Relaxed structures from a DFT study of interstitial Cl in GeO2 (P42/mnm)

They can include metastable forms and reference structures, such as a clean host or a free molecule. Learned potentials proposed many of the starting structures, and made any amorphous part.

A periodic cell (ClGe78O156, charge -1), relaxed in r2SCAN:
235
Lattice="0 13.235 2.8701 -13.235 0 2.8701 8.8233 4.4117 11.4803" pbc="T T T"
O -5.256 0.866 1.43
O -0.852 0.861 1.44
Ge -2.192 2.208 1.43
O -0.847 5.28 1.431
O -1.444 7.511 2.827
O -7.454 1.349 2.87
O -3.064 1.36 2.863
O 1.339 1.376 2.856
O -10.159 3.062 2.874
O -5.749 3.067 2.867
O -1.35 3.072 2.864
Ge -8.805 4.408 2.872
Ge -4.4 4.411 2.863
Ge 0.01 4.401 2.858
O -7.452 5.749 2.87
O -3.066 5.744 2.868
O -5.744 7.474 2.873
Ge -4.386 8.817 2.865
Ge 0.009 8.754 2.867
O -3.044 10.169 2.866
O -1.333 11.888 2.869
O 0.589 7.534 4.124
O -9.678 0.845 4.3
Ge -11.028 2.21 4.303
Ge -6.599 2.207 4.31
Ge -2.21 2.217 4.304
Ge 2.203 2.207 4.309
O -12.395 3.525 4.282
O -7.95 3.54 4.303
O -3.552 3.549 4.304
O 0.857 3.552 4.305
O -9.636 5.279 4.294
O -5.26 5.262 4.303
O -0.865 5.25 4.292
Ge -11.002 6.614 4.299
Ge -6.595 6.607 4.307
Ge -2.18 6.62 4.301
Ge 2.179 6.551 4.272
O -7.946 7.947 4.288
O -3.546 7.954 4.308
O -9.647 9.691 4.295
O -5.222 9.692 4.286
O -0.848 9.666 4.297
Ge -6.564 11.042 4.29
Ge -2.194 11.037 4.306
O -3.544 12.383 4.295
O 0.849 12.399 4.302
Cl 1.949 9.204 4.998
O -11.917 10.224 5.637
O -10.158 3.056 5.734
O -5.75 3.064 5.745
O -1.348 3.073 5.745
O 3.085 3.07 5.737
Ge -8.808 4.399 5.736
Ge -4.399 4.416 5.739
Ge -0.002 4.414 5.743
O -11.786 5.62 5.672
O -7.451 5.742 5.736
O -3.058 5.756 5.74
O 3.203 7.304 5.743
O -10.165 7.49 5.746
O -5.739 7.471 5.737
Ge -8.747 8.821 5.72
Ge -4.395 8.821 5.738
O -7.343 10.139 5.684
O -3.063 10.185 5.736
O -10.166 11.945 5.673
O -5.732 11.915 5.739
Ge -4.393 13.247 5.739
Ge -8.787 13.254 5.729
O 1.365 5.72 5.757
O -1.363 7.483 5.754
O -1.397 11.939 5.758
Ge 0.001 13.235 5.777
Ge -0.097 8.945 5.853
O 0.65 10.628 6.286
O -9.27 9.898 7.087
Ge -11.003 11.172 7.091
Ge -6.617 2.203 7.177
Ge -2.21 2.221 7.175
O -7.949 3.548 7.177
O 5.286 3.548 7.176
O -3.553 3.556 7.178
O 0.862 3.57 7.192
O -9.666 5.241 7.159
O 3.556 5.238 7.197
O -5.262 5.264 7.176
O -0.863 5.27 7.177
Ge -6.597 6.602 7.177
Ge -2.204 6.624 7.184
Ge 2.216 6.612 7.171
O -7.918 7.927 7.166
O -3.554 7.965 7.191
O 0.835 7.972 7.208
O -5.245 9.688 7.174
O 3.541 9.688 7.156
Ge -6.599 11.028 7.163
Ge -2.22 11.034 7.2
Ge 2.097 11.071 7.22
O -7.958 12.368 7.169
O -3.544 12.397 7.184
O -5.256 14.108 7.176
O -0.888 14.121 7.188
O -1.142 9.501 7.315
O 0.988 12.653 7.259
O -5.752 3.059 8.613
O -1.345 3.074 8.608
O 3.084 3.062 8.62
Ge -8.814 4.417 8.613
Ge -4.409 4.41 8.615
Ge 0.003 4.425 8.614
Ge 4.432 4.408 8.613
O -7.457 5.748 8.618
O -3.071 5.752 8.616
O 1.353 5.766 8.616
O 5.766 5.766 8.608
O -1.327 7.415 8.648
O -5.743 7.472 8.616
O 3.068 7.48 8.607
Ge -8.75 8.843 8.59
Ge -4.407 8.833 8.62
Ge 4.397 8.847 8.595
O -7.39 10.16 8.633
O -10.215 11.882 8.614
O -5.745 11.906 8.608
O -1.314 11.884 8.614
O 3.066 11.87 8.625
Ge -8.826 13.226 8.61
Ge -4.406 13.245 8.615
Ge 4.402 13.227 8.61
Ge -0.007 13.297 8.64
O -7.471 14.575 8.608
O -3.07 14.598 8.616
O 1.327 14.664 8.649
Ge -0.02 8.814 8.651
O -3.131 10.236 8.65
O 1.322 10.171 8.701
O -3.549 3.557 10.046
O 0.871 3.556 10.044
O -5.27 5.268 10.049
O 3.569 5.276 10.043
Ge -6.61 6.625 10.047
Ge 2.215 6.62 10.043
Ge 6.617 6.634 10.04
O -3.539 7.972 10.05
O 5.269 7.972 10.03
O -7.972 12.369 10.04
O 5.267 12.377 10.044
O -9.686 14.09 10.046
O -5.269 14.098 10.05
O 3.551 14.098 10.043
O -0.855 5.258 10.059
Ge -2.208 6.605 10.056
O -7.94 7.984 10.05
O 0.859 7.958 10.073
O -5.262 9.681 10.065
O -0.883 9.667 10.079
O 3.555 9.686 10.053
Ge -6.591 11.041 10.051
Ge -2.198 11.041 10.055
Ge 2.2 11.033 10.072
O -3.535 12.403 10.055
O 0.866 12.408 10.062
O -0.873 14.108 10.069
Ge 2.218 15.472 10.054
Ge -4.414 4.414 11.48
Ge 0.019 4.409 11.48
Ge 4.43 4.422 11.475
O -3.065 5.761 11.486
O 1.367 5.755 11.48
O 5.768 5.767 11.475
O -5.744 7.477 11.481
O -1.343 7.471 11.49
O 3.073 7.477 11.477
O 7.475 7.487 11.473
Ge -4.397 8.826 11.484
Ge 0.002 8.821 11.497
Ge 4.417 8.819 11.471
O -7.474 10.185 11.479
O -3.06 10.182 11.49
O 1.345 10.175 11.506
O 5.762 10.161 11.47
O -5.752 11.899 11.483
O -1.334 11.893 11.49
O 3.064 11.893 11.489
Ge -4.403 13.245 11.483
Ge 0.015 13.242 11.491
Ge 4.409 13.244 11.476
O -7.476 14.574 11.48
O -3.066 14.596 11.479
O 1.356 14.594 11.484
O 5.763 14.581 11.48
O -5.277 5.279 12.912
O -0.831 5.284 12.908
Ge -2.195 6.617 12.917
Ge 2.223 6.619 12.912
O -3.546 7.965 12.917
O 0.868 7.956 12.922
O 5.275 7.961 12.906
O -5.263 9.686 12.913
O -0.849 9.679 12.926
O 3.563 9.681 12.91
Ge -6.617 11.031 12.911
Ge -2.196 11.032 12.918
Ge 2.219 11.03 12.925
Ge 6.6 11.019 12.905
O -3.549 12.377 12.911
O 0.873 12.383 12.924
O 5.252 12.366 12.896
O -5.27 14.091 12.914
O -0.846 14.103 12.913
O 3.564 14.098 12.917
O 7.97 14.072 12.909
Ge -6.616 15.437 12.914
Ge -2.199 15.447 12.901
Ge 2.215 15.44 12.914
Ge 6.639 15.427 12.915
O 5.292 16.79 12.916
Ge -4.419 4.429 14.34
O -3.051 5.753 14.343
Ge -4.405 8.831 14.347
O -3.043 10.162 14.344
O -5.766 11.883 14.34
O -1.333 11.894 14.345
Ge -4.411 13.226 14.345
Ge 0.015 13.246 14.348
O -3.059 14.576 14.315
O 1.371 14.587 14.348
O -5.75 16.292 14.349
O -1.338 16.301 14.336
O 3.084 16.313 14.337
Ge -2.209 15.432 15.737
O -3.55 12.347 15.755
O -3.55 16.811 15.769
O 0.883 16.788 15.782

A periodic cell (ClGe78O156, charge +2, atomic moments summing to 0.9 μB), relaxed in r2SCAN:
235
Lattice="0 13.235 2.8701 -13.235 0 2.8701 8.8233 4.4117 11.4803" pbc="T T T"
O -5.281 0.868 1.438
O -0.865 0.859 1.428
Ge -2.208 2.207 1.421
O -0.859 5.264 1.424
Ge -0.012 4.395 2.835
O -3.077 1.346 2.855
O 1.359 1.323 2.853
O -7.478 1.355 2.874
O -1.354 3.048 2.861
O -5.761 3.074 2.881
Ge -8.821 4.41 2.875
Ge -4.413 4.415 2.875
O -7.474 5.756 2.879
O -3.067 5.759 2.878
O -5.755 7.47 2.882
O -1.336 7.462 2.879
Ge -4.397 8.803 2.88
Ge 0.003 8.82 2.857
O -3.06 10.159 2.875
O -1.343 11.885 2.872
Ge 2.196 6.652 4.222
O -9.673 0.866 4.305
Ge -11.023 2.202 4.296
Ge -6.623 2.215 4.309
Ge -2.234 2.188 4.28
Ge 2.219 2.154 4.287
O -12.374 3.545 4.293
O 0.847 3.48 4.251
O -7.969 3.559 4.315
O -3.55 3.554 4.31
O -0.904 5.202 4.285
O -9.687 5.273 4.306
O -5.261 5.276 4.321
Ge -11.027 6.613 4.274
Ge -6.618 6.618 4.313
Ge -2.202 6.605 4.305
O -7.965 7.962 4.308
O -3.545 7.954 4.328
O 0.816 7.97 4.307
O -9.675 9.692 4.298
O -5.264 9.682 4.298
O -0.884 9.708 4.27
Ge -6.613 11.031 4.3
Ge -2.233 11.055 4.299
O -3.563 12.391 4.308
O 0.849 12.377 4.3
Ge -0.048 4.238 5.648
O 1.235 5.678 5.551
O 2.954 7.803 5.567
O 3.074 3.011 5.724
O -10.173 3.065 5.744
O -5.753 3.059 5.745
Ge -8.84 4.422 5.741
Ge -4.419 4.404 5.746
O -11.89 5.753 5.716
O -10.169 7.494 5.708
O -5.762 7.477 5.749
Ge -8.806 8.847 5.726
Ge -4.432 8.842 5.733
Ge -0.056 8.937 5.699
O -11.88 10.166 5.743
O -7.45 10.177 5.734
O -3.071 10.179 5.738
O 1.346 10.188 5.734
O -10.183 11.919 5.729
O -5.747 11.901 5.727
O -1.359 11.897 5.735
Ge -8.822 13.246 5.74
Ge -0.009 13.238 5.733
Ge -4.423 13.253 5.74
O -1.397 3.037 5.759
O -3.023 5.739 5.768
O -7.489 5.763 5.754
O -1.321 7.475 5.752
Cl 3.307 6.584 6.812
O -7.949 3.532 7.148
O -9.623 9.782 7.134
Ge -6.594 2.179 7.173
O -3.555 3.54 7.176
O 0.862 3.549 7.167
O 5.332 3.487 7.192
O -9.684 5.28 7.224
O -5.27 5.27 7.184
O -0.655 5.392 7.177
Ge 1.017 6.361 7.161
Ge -6.631 6.62 7.178
Ge -2.277 6.692 7.178
O -7.963 7.99 7.181
O -3.575 7.994 7.177
O 0.814 8.083 7.17
O -5.273 9.697 7.177
O -0.885 9.725 7.178
O 3.581 9.731 7.177
Ge -11.028 11.059 7.163
Ge -6.593 11.067 7.156
Ge -2.235 11.06 7.172
Ge 2.211 11.054 7.176
O -7.957 12.384 7.167
O -3.563 12.39 7.17
O 0.849 12.379 7.172
O -5.277 14.102 7.174
O -0.865 14.102 7.174
O 3.483 4.912 7.261
O -5.749 3.048 8.608
O -1.388 3.045 8.592
Ge -8.76 4.272 8.601
Ge -4.415 4.397 8.611
O -7.509 5.746 8.637
O -3.024 5.74 8.591
O 5.719 5.773 8.59
O -5.761 7.47 8.604
O -1.325 7.48 8.6
Ge -4.427 8.847 8.617
Ge 4.447 8.881 8.631
Ge -8.753 8.975 8.581
O -7.428 10.231 8.602
O -3.072 10.18 8.612
O 1.348 10.187 8.612
O -10.172 11.903 8.607
O -5.742 11.904 8.609
O -1.359 11.896 8.612
O 3.061 11.9 8.617
Ge -8.812 13.236 8.604
Ge -4.422 13.24 8.606
Ge -0.01 13.23 8.609
Ge 4.43 13.22 8.615
O -7.466 14.575 8.611
O -3.079 14.572 8.597
O 1.341 14.575 8.611
Ge -0.026 4.246 8.69
Ge 4.495 4.3 8.678
O 1.33 5.658 8.73
Ge -0.044 8.928 8.654
O 3.05 7.638 8.763
O -3.549 3.55 10.044
O -0.87 5.228 10.045
O -5.266 5.267 10.04
O 3.568 5.252 10.037
Ge -6.602 6.626 10.045
Ge -2.2 6.609 10.048
Ge 6.612 6.623 10.043
O -3.553 7.96 10.029
O 0.835 7.968 10.031
O -7.905 8.064 10.029
Ge -2.227 11.049 10.049
O -7.954 12.375 10.043
O -3.552 12.386 10.041
O 0.85 12.375 10.046
O -9.667 14.076 10.045
O -0.87 14.092 10.047
O 3.57 14.075 10.049
Ge -2.255 15.385 10.049
O 0.858 3.487 10.092
Ge 2.258 6.648 10.079
O 5.306 7.998 10.058
O -5.271 9.687 10.052
O -0.88 9.707 10.079
O 3.588 9.736 10.071
Ge 2.212 11.042 10.059
Ge -6.588 11.06 10.057
O 5.285 12.37 10.053
O -5.257 14.089 10.053
Ge 2.228 15.395 10.053
Ge -4.412 4.406 11.483
Ge 0.005 4.415 11.502
Ge 4.398 4.422 11.498
Ge 8.818 4.416 11.474
O -3.065 5.756 11.475
O 1.36 5.768 11.474
O 5.747 5.765 11.474
O -5.755 7.469 11.477
O -1.341 7.469 11.472
O 3.078 7.493 11.512
O 7.484 7.469 11.475
Ge -4.403 8.819 11.479
Ge 0.008 8.817 11.493
Ge 4.428 8.839 11.495
O -7.454 10.202 11.486
O -3.07 10.171 11.476
O 1.351 10.167 11.483
O 5.774 10.175 11.491
O -5.742 11.894 11.492
O -1.356 11.894 11.481
O 3.06 11.9 11.494
Ge -4.403 13.218 11.486
Ge -0.007 13.224 11.484
Ge 4.43 13.218 11.491
O -7.461 14.567 11.478
O -3.074 14.569 11.498
O 1.336 14.573 11.48
O 5.777 14.562 11.495
O 3.092 16.225 11.512
O -5.285 5.268 12.905
O -0.85 5.283 12.914
Ge -2.206 6.617 12.912
Ge 2.204 6.626 12.929
O -3.548 7.96 12.907
O 0.86 7.963 12.922
O 5.277 7.97 12.923
O -5.266 9.677 12.91
O -0.856 9.677 12.916
O 3.559 9.691 12.925
Ge -6.6 11.03 12.931
Ge -2.201 11.018 12.908
Ge 2.208 11.028 12.925
Ge 6.622 11.023 12.925
O -3.542 12.366 12.917
O 0.855 12.372 12.918
O 5.283 12.364 12.926
O -5.252 14.074 12.921
O -0.859 14.1 12.916
O 3.566 14.064 12.927
O 7.977 14.076 12.913
Ge -6.577 15.396 12.924
Ge -2.222 15.423 12.941
Ge 2.226 15.385 12.932
Ge 6.649 15.41 12.927
O 5.307 16.762 12.969
O -3.064 5.757 14.343
O -1.346 7.478 14.347
Ge -4.41 8.815 14.338
O -3.064 10.161 14.338
O -1.344 11.886 14.339
O -5.744 11.882 14.361
Ge -4.395 13.213 14.351
Ge 0 13.23 14.35
O -3.068 14.574 14.364
O 1.359 14.559 14.361
O -5.743 16.281 14.358
O -1.352 16.3 14.353
O 3.07 16.292 14.351
O -3.545 12.365 15.785
Ge -2.205 15.447 15.79
O -3.556 16.789 15.786
O 0.865 16.792 15.79

A periodic cell (ClGe32O64, charge +2, atomic moments summing to 0.9 μB), relaxed in r2SCAN:
97
Lattice="0 8.8233 -5.7402 8.8233 0 -5.7402 -8.8233 0 -5.7402" pbc="T T T"
O 0.847 7.928 -15.8
O -1.327 7.504 -14.348
Ge -0.011 8.784 -14.343
O 0.856 3.526 -12.901
O -0.798 5.294 -12.893
Ge -2.131 6.648 -12.88
Ge 2.209 6.595 -12.918
O -3.544 7.925 -12.911
O 0.844 7.924 -12.895
O 5.279 7.922 -12.913
O -1.369 3.069 -11.472
Ge -4.397 4.386 -11.465
Ge 0.015 4.4 -11.476
O -3.014 5.723 -11.479
O 3.054 7.524 -11.518
Ge -4.372 8.791 -11.476
Ge -0.014 8.798 -11.463
Ge 4.442 8.799 -11.476
Ge 8.801 8.822 -11.477
O 3.02 3.078 -11.413
O 1.42 5.705 -11.428
O -5.754 7.5 -11.442
O -1.339 7.474 -11.441
Ge 2.199 2.012 -10.089
Ge -2.248 2.151 -10.065
O -3.59 3.496 -10.053
O 3.802 5.502 -10.097
Ge 2.264 6.725 -10.088
Ge 6.692 6.652 -10.082
O -0.852 0.861 -10.043
O 0.765 3.422 -10.004
O 5.246 3.534 -10.038
O -0.831 5.25 -10.027
O -5.248 5.262 -10.05
Ge -6.62 6.584 -10.037
Ge -2.206 6.595 -10.028
O -3.544 7.919 -10.033
O 0.847 7.945 -10.029
O 5.287 7.943 -10.044
Ge 4.71 4.581 -8.653
Ge -4.39 0.008 -8.604
O -3.059 1.298 -8.599
O 1.344 1.252 -8.61
O 3.166 2.759 -8.572
O -1.489 3.02 -8.607
O -5.761 3.071 -8.601
O 7.45 3.095 -8.605
Ge -0.234 4.278 -8.578
Ge -8.809 4.402 -8.603
Ge -4.405 4.392 -8.607
O -7.452 5.72 -8.605
O -3.025 5.696 -8.606
O 5.961 5.791 -8.609
O 1.342 5.853 -8.606
O -5.766 7.456 -8.611
O -1.338 7.461 -8.608
O 3.06 7.531 -8.6
Ge -4.393 8.77 -8.6
Cl 2.349 4.299 -8.545
O 3.564 0.797 -7.161
O -5.245 0.859 -7.152
O -0.851 0.852 -7.155
Ge -6.598 2.207 -7.173
Ge 6.631 2.198 -7.18
O -3.594 3.501 -7.159
O 5.254 3.565 -7.2
O -5.245 5.274 -7.175
O -0.822 5.269 -7.166
O 3.734 5.45 -7.165
Ge -2.196 6.607 -7.185
O 0.835 7.972 -7.171
Ge 2.149 2.01 -7.105
Ge -2.242 2.154 -7.135
O 0.645 3.324 -7.139
Ge 2.211 6.766 -7.124
O -7.478 1.296 -5.773
O 5.759 1.328 -5.768
O 3.009 3.075 -5.793
Ge -4.393 4.425 -5.751
O -2.969 5.716 -5.753
O 1.419 5.699 -5.792
O -1.335 7.495 -5.769
O -3.062 1.306 -5.706
O 1.359 1.261 -5.667
O -1.414 3.075 -5.712
Ge 0.002 4.367 -5.723
O -5.246 0.795 -4.306
O -0.852 0.861 -4.293
O 3.588 0.87 -4.309
Ge -2.201 2.181 -4.286
Ge 2.225 2.201 -4.283
O 0.855 3.517 -4.295
O -0.788 5.298 -4.313
Ge -0.005 0.014 -2.869
O -3.066 1.33 -2.86
O 1.374 1.328 -2.858
O -0.851 0.871 -1.439

A periodic cell (ClGe32O64, charge +3), relaxed in HSE06:
97
Lattice="0 8.8233 -5.7402 8.8233 0 -5.7402 -8.8233 0 -5.7402" pbc="T T T"
O 0.872 8.017 -15.78
O -1.348 7.428 -14.358
O 1.313 5.783 -14.314
Ge 4.432 8.818 -14.273
Ge -2.207 6.447 -13.009
O -3.491 7.912 -12.99
O 0.835 3.616 -12.92
O -0.85 5.269 -12.91
Ge 2.203 6.621 -12.891
O 0.831 7.995 -12.907
O 5.274 7.979 -12.892
O 1.187 1.456 -11.48
O -1.374 3.073 -11.481
Ge -0.019 4.41 -11.483
Ge 4.391 4.408 -11.481
O -3.055 5.755 -11.481
O 1.311 5.79 -11.481
O 5.752 5.766 -11.48
O -1.473 7.55 -11.481
O 3.049 7.484 -11.481
O -5.737 7.564 -11.476
Ge -2.943 8.618 -11.482
Ge -2.242 2.212 -10.055
O 5.247 3.564 -10.051
O 3.513 5.235 -10.065
O -5.282 5.316 -10.051
O -0.85 5.269 -10.053
Ge 2.203 6.622 -10.07
Ge 6.616 6.621 -10.073
O 0.831 7.995 -10.056
O 5.272 7.981 -10.066
O -0.913 0.842 -10.029
Ge 2.066 2.278 -10.012
O -3.585 3.581 -10.037
O 0.832 3.621 -10.042
Ge -2.206 6.447 -9.952
Ge -6.684 6.606 -9.969
O -3.488 7.912 -9.971
O 5.74 5.722 -8.669
Ge -0.048 0.006 -8.602
O -3.073 1.384 -8.584
O 1.236 1.429 -8.568
O 5.749 1.382 -8.638
O -5.798 3.075 -8.607
O -1.339 3.101 -8.641
O 3.027 3.071 -8.619
O 7.484 3.1 -8.581
Ge -4.461 4.41 -8.604
Ge 0.003 4.438 -8.588
Ge 4.363 4.41 -8.618
O -3.083 5.722 -8.552
O 1.312 5.784 -8.647
O -5.745 7.433 -8.584
O -1.347 7.428 -8.603
O 3.076 7.434 -8.637
O -5.446 0.786 -7.428
Ge 2.139 6.608 -7.253
O 3.536 0.865 -7.156
Ge 2.208 2.237 -7.178
Ge 6.581 2.212 -7.167
Ge -6.748 2.269 -7.213
Ge -2.162 2.348 -7.217
O -3.577 3.564 -7.17
O 0.875 3.615 -7.167
O 5.238 3.581 -7.186
O -5.309 5.235 -7.156
O -0.844 5.291 -7.167
O 3.54 5.316 -7.171
O 0.872 8.018 -7.18
O -0.945 0.835 -7.133
Ge -2.206 6.62 -7.148
Ge 4.39 0.022 -5.74
Ge 8.766 0.022 -5.741
Ge 0.117 0.087 -5.741
Cl -5.393 0.327 -5.727
O 1.345 1.418 -5.742
O 5.733 1.371 -5.741
O -3.044 1.508 -5.74
O -5.769 2.95 -5.739
O -1.318 3.118 -5.741
O 3.051 3.084 -5.742
Ge 4.375 4.418 -5.741
Ge 0.022 4.454 -5.741
O 1.385 5.846 -5.741
O -1.345 7.475 -5.74
O -0.944 0.836 -4.348
O 3.535 0.867 -4.329
Ge 2.208 2.238 -4.305
Ge -2.161 2.348 -4.265
O 0.875 3.614 -4.316
O -0.844 5.291 -4.314
O -5.448 0.776 -4.055
Ge -0.048 0.008 -2.879
Ge 4.425 0.002 -2.945
O 1.235 1.429 -2.916
Ge 0.006 4.435 -2.893
O -0.913 0.842 -1.452

A periodic cell (ClGe32O64, charge +2, net moment 1 μB), relaxed in HSE06:
97
Lattice="0 8.8233 -5.7402 8.8233 0 -5.7402 -8.8233 0 -5.7402" pbc="T T T"
O 0.883 8.021 -15.794
O -1.339 7.432 -14.363
O 1.318 5.795 -14.342
Ge 4.402 8.822 -14.269
Ge -2.201 6.468 -13.007
O -3.508 7.902 -13.041
O 0.827 3.632 -12.93
O -0.851 5.285 -12.902
Ge 2.202 6.625 -12.906
O 0.818 7.985 -12.898
O 5.27 7.98 -12.892
O 1.193 1.493 -11.481
O -1.358 3.072 -11.481
O 3.007 3.058 -11.481
Ge -0.017 4.417 -11.481
Ge 4.387 4.42 -11.481
O -3.067 5.771 -11.481
O 1.323 5.782 -11.481
O 5.747 5.771 -11.481
O -5.727 7.252 -11.481
O 3.05 7.478 -11.481
O -1.551 7.604 -11.481
Ge -3.15 8.577 -11.481
Ge -2.231 2.206 -10.055
O 5.247 3.547 -10.055
O -0.851 5.285 -10.06
O 3.529 5.251 -10.053
Ge 2.202 6.625 -10.056
Ge 6.616 6.622 -10.069
O 0.818 7.985 -10.064
O 5.269 7.98 -10.069
O -0.9 0.842 -10.036
Ge 2.076 2.303 -10.005
O -3.566 3.566 -10.042
O 0.827 3.633 -10.032
O -5.287 5.246 -10.032
Ge -2.202 6.468 -9.954
Ge -6.648 6.596 -10.033
O -3.508 7.902 -9.92
O 3.421 0.87 -9.781
O 5.742 5.723 -8.66
Ge 4.402 8.822 -8.693
Ge -0.024 0.004 -8.612
O -3.063 1.375 -8.594
O 1.256 1.42 -8.578
O -5.806 3.09 -8.615
O -1.339 3.104 -8.646
O 3.018 3.09 -8.607
O 7.484 3.104 -8.575
Ge -4.448 4.396 -8.605
Ge 4.376 4.396 -8.616
Ge 0.004 4.452 -8.581
O -3.081 5.723 -8.561
O 1.318 5.796 -8.62
O -5.756 7.449 -8.592
O -1.339 7.432 -8.599
O 3.066 7.449 -8.63
O -5.401 0.871 -7.44
O -0.895 0.864 -7.165
Ge 2.194 2.239 -7.177
Ge 6.592 2.206 -7.166
Ge -6.746 2.302 -7.216
Ge -2.146 2.326 -7.221
O -3.577 3.547 -7.166
O 0.851 3.589 -7.175
O 5.257 3.566 -7.179
O 3.536 5.245 -7.189
O -5.294 5.251 -7.168
O -0.877 5.274 -7.178
Ge -2.208 6.622 -7.153
Ge 2.175 6.596 -7.188
O 0.882 8.021 -7.168
O 3.531 0.868 -7.146
Ge 4.39 0.018 -5.74
Ge 8.791 0.02 -5.741
Ge 0.074 0.096 -5.741
Cl -5.342 0.52 -5.739
O 1.341 1.404 -5.741
O 5.742 1.365 -5.74
O -2.946 1.464 -5.741
O -1.323 3.125 -5.741
O 3.048 3.07 -5.741
Ge 0.005 4.445 -5.741
Ge 4.379 4.405 -5.74
O 1.29 5.768 -5.74
O -1.345 7.471 -5.741
O -0.895 0.864 -4.316
O 3.531 0.868 -4.335
Ge 2.194 2.239 -4.305
Ge -2.146 2.326 -4.261
O 0.851 3.589 -4.307
O -0.877 5.274 -4.304
Ge -0.024 0.004 -2.869
O -3.063 1.375 -2.887
O 1.256 1.42 -2.903
Ge 0.004 4.452 -2.9
O -0.9 0.842 -1.446

A periodic cell (ClGe32O64, charge +1), relaxed in HSE06:
97
Lattice="0 8.8233 -5.7402 8.8233 0 -5.7402 -8.8233 0 -5.7402" pbc="T T T"
O 0.727 7.87 -15.809
O -1.355 7.482 -14.359
O -0.855 5.284 -12.954
O -3.514 7.954 -12.958
O 0.861 3.607 -12.946
Ge -2.167 6.626 -12.925
Ge 2.215 6.63 -12.928
O 5.282 7.929 -12.891
O 0.877 7.989 -12.936
O -1.332 3.065 -11.501
O 2.992 3.187 -11.504
Ge -4.394 4.423 -11.488
Ge -0.037 4.464 -11.534
O -3.027 5.756 -11.504
O 1.347 5.773 -11.492
O 5.756 5.752 -11.471
O -5.681 7.434 -11.477
O 7.403 7.43 -11.495
O -1.317 7.463 -11.5
O 3.067 7.469 -11.481
Ge 8.631 8.733 -11.531
Ge -4.21 8.75 -11.5
Ge 0 8.821 -11.493
O -0.864 0.854 -10.06
Ge -2.206 2.22 -10.057
O 5.257 3.549 -10.054
O -3.546 3.561 -10.057
O -5.251 5.259 -10.052
O -0.86 5.27 -10.059
Ge -6.612 6.587 -10.055
Ge -2.164 6.585 -10.058
O 0.858 7.967 -10.054
O 0.78 3.64 -10.046
O 3.542 5.247 -10.033
Ge 2.203 6.634 -10.048
Ge 6.612 6.616 -10.035
O -3.45 7.886 -10.036
O 5.262 7.973 -10.044
Ge 2.211 2.704 -9.899
Ge -4.412 0.031 -8.623
Ge 0.013 0.024 -8.623
O -3.042 1.365 -8.622
O -5.754 3.08 -8.638
O -1.343 3.084 -8.618
Ge -4.395 4.416 -8.619
Ge -0.048 4.469 -8.569
Ge 4.491 4.466 -8.6
O -3.043 5.726 -8.617
O -7.456 5.764 -8.618
O 1.35 5.765 -8.612
O 5.786 5.77 -8.617
O -1.324 7.417 -8.609
O -5.762 7.494 -8.64
O 3.062 7.483 -8.611
Ge -4.314 8.746 -8.565
Ge -0.004 8.805 -8.625
O 1.324 1.476 -8.539
O 3.14 3.119 -8.512
Ge -6.621 2.263 -7.257
O 3.582 0.834 -7.173
O -5.213 0.881 -7.186
O -0.851 0.854 -7.186
Ge -2.181 2.217 -7.189
Ge 6.617 2.208 -7.189
O -3.568 3.546 -7.173
O 0.863 3.595 -7.173
O 5.296 3.572 -7.176
O -5.243 5.298 -7.196
O 3.591 5.287 -7.18
Ge -2.229 6.574 -7.196
Ge 2.227 6.62 -7.179
O 0.838 7.952 -7.169
Ge 2.2 2.167 -7.122
O -0.871 5.276 -7.149
O -7.84 1.409 -6.021
O -2.995 1.335 -5.76
Ge -4.389 4.448 -5.755
O 1.374 5.762 -5.753
Ge 4.408 0.01 -5.728
O 1.347 1.345 -5.719
O 5.771 1.354 -5.743
O -1.341 3.069 -5.743
O 3.068 3.056 -5.744
Ge 0.015 4.407 -5.738
Cl -6.556 0.821 -5.052
O -4.946 0.806 -4.253
O -0.85 0.842 -4.314
O 3.559 0.867 -4.311
Ge -2.184 2.207 -4.304
Ge 2.207 2.208 -4.319
O 0.87 3.568 -4.315
O -0.848 5.275 -4.319
O -3.037 1.352 -2.867
O 1.352 1.362 -2.901
O -1.334 3.067 -2.879
Ge 0.008 4.424 -2.901
O -0.98 0.763 -1.497
